Relaxed structures: Ba2SiSe4

In Ba2SiSe4, a fraction x of the Se atoms was replaced by S. Every composition used one cell of 14 atoms with 8 of these sites, and the atoms and the lattice relaxed.

Ba2SiSe4 (P21/m), relaxed in HSE06 (VASP):
{"group": "P2_1/m", "cell": {"a": 6.991, "b": 7.068, "c": 9.22, "beta": 108.53}, "sites": [["Ba", "2e", 0.2133, 0.25, 0.0434], ["Ba", "2e", 0.2827, 0.25, 0.5737], ["Se", "2e", 0.3579, 0.75, 0.0459], ["Se", "2e", 0.4119, 0.75, 0.6417], ["Se", "4f", 0.0024, 0.5026, 0.272], ["Si", "2e", 0.2056, 0.75, 0.7887]]}

Ba2SiSe4 (P21/m), relaxed in PBEsol (Quantum ESPRESSO):
{"group": "P2_1/m", "cell": {"a": 6.831, "b": 6.962, "c": 9.141, "beta": 109.16}, "sites": [["Ba", "2e", 0.2108, 0.25, 0.0427], ["Ba", "2e", 0.2912, 0.25, 0.5796], ["Se", "2e", 0.3551, 0.75, 0.0486], ["Se", "2e", 0.4102, 0.75, 0.6379], ["Se", "4f", 0.0139, 0.508, 0.2767], ["Si", "2e", 0.199, 0.75, 0.7857]]}

Ba2SiSe3S (P21), relaxed in PBEsol (Quantum ESPRESSO):
{"group": "P2_1", "cell": {"a": 6.822, "b": 6.839, "c": 9.062, "beta": 109.02}, "sites": [["Ba", "2a", 0.2104, 0.2483, 0.0423], ["Ba", "2a", 0.2813, 0.2533, 0.5754], ["S", "2a", 0.0025, 0.0017, 0.7297], ["Se", "2a", 0.016, 0.9922, 0.2758], ["Se", "2a", 0.3557, 0.7488, 0.0515], ["Se", "2a", 0.4086, 0.751, 0.6358], ["Si", "2a", 0.1988, 0.7548, 0.7867]]}

Ba2SiSe3S (P21), relaxed in r2SCAN (VASP):
{"group": "P2_1", "cell": {"a": 6.949, "b": 6.957, "c": 9.154, "beta": 108.75}, "sites": [["Ba", "2a", 0.2102, 0.2477, 0.0418], ["Ba", "2a", 0.281, 0.2522, 0.574], ["S", "2a", 0.0092, 0.9972, 0.7313], ["Se", "2a", 0.0077, 0.9968, 0.274], ["Se", "2a", 0.3566, 0.7492, 0.0485], ["Se", "2a", 0.4101, 0.7514, 0.6395], ["Si", "2a", 0.2016, 0.7554, 0.7875]]}

Ba2SiSe2S2 (P21/m), relaxed in HSE06 (VASP):
{"group": "P2_1/m", "cell": {"a": 6.712, "b": 7.045, "c": 9.09, "beta": 108.85}, "sites": [["Ba", "2e", 0.2101, 0.25, 0.0403], ["Ba", "2e", 0.3085, 0.25, 0.583], ["S", "2e", 0.3523, 0.75, 0.0307], ["S", "2e", 0.4157, 0.75, 0.6535], ["Se", "4f", 0.0103, 0.5039, 0.2792], ["Si", "2e", 0.2071, 0.75, 0.7856]]}

Ba2SiSe2S2 (P21/m), relaxed in PBEsol (Quantum ESPRESSO):
{"group": "P2_1/m", "cell": {"a": 6.534, "b": 6.924, "c": 9.033, "beta": 109.61}, "sites": [["Ba", "2e", 0.2065, 0.25, 0.0381], ["Ba", "2e", 0.3259, 0.25, 0.5926], ["S", "2e", 0.346, 0.75, 0.0313], ["S", "2e", 0.4148, 0.75, 0.6513], ["Se", "4f", 0.025, 0.5104, 0.2867], ["Si", "2e", 0.1965, 0.75, 0.7804]]}

Ba2SiSe2S2 (P21/m), relaxed in r2SCAN (VASP):
{"group": "P2_1/m", "cell": {"a": 6.662, "b": 7.051, "c": 9.128, "beta": 109.4}, "sites": [["Ba", "2e", 0.2066, 0.25, 0.0384], ["Ba", "2e", 0.3196, 0.25, 0.5892], ["S", "2e", 0.3496, 0.75, 0.0298], ["S", "2e", 0.4146, 0.75, 0.6541], ["Se", "4f", 0.0161, 0.5051, 0.2828], ["Si", "2e", 0.2021, 0.75, 0.7831]]}

Ba4Si2SeS7 (P1), relaxed in PBEsol (Quantum ESPRESSO):
14
Lattice="6.5662 0.0322 -0.0326 0.0326 6.7231 0.0152 -2.8737 0.0052 8.4082" pbc="T T T"
Ba 1.265 1.691 0.307
S 2.21 5.047 0.303
Si 4.64 1.728 1.797
S -0.754 3.38 2.33
Se -0.62 6.634 2.404
S 2.849 1.717 2.946
Ba 3.385 5.056 3.517
Ba 0.309 1.737 4.911
S 0.859 5.045 5.433
S 4.433 0.062 6.032
S 4.453 3.402 6.049
Si -0.934 5.062 6.587
Ba 2.46 5.059 8.045
S 1.52 1.704 8.074

Ba2SiS4 (P21/m), relaxed in PBEsol (Quantum ESPRESSO):
{"group": "P2_1/m", "cell": {"a": 6.571, "b": 6.66, "c": 8.835, "beta": 109.03}, "sites": [["Ba", "2e", 0.2089, 0.25, 0.0395], ["Ba", "2e", 0.2965, 0.25, 0.5795], ["S", "2e", 0.3494, 0.75, 0.0387], ["S", "2e", 0.4103, 0.75, 0.6455], ["S", "4f", 0.0073, 0.503, 0.277], ["Si", "2e", 0.1986, 0.75, 0.784]]}
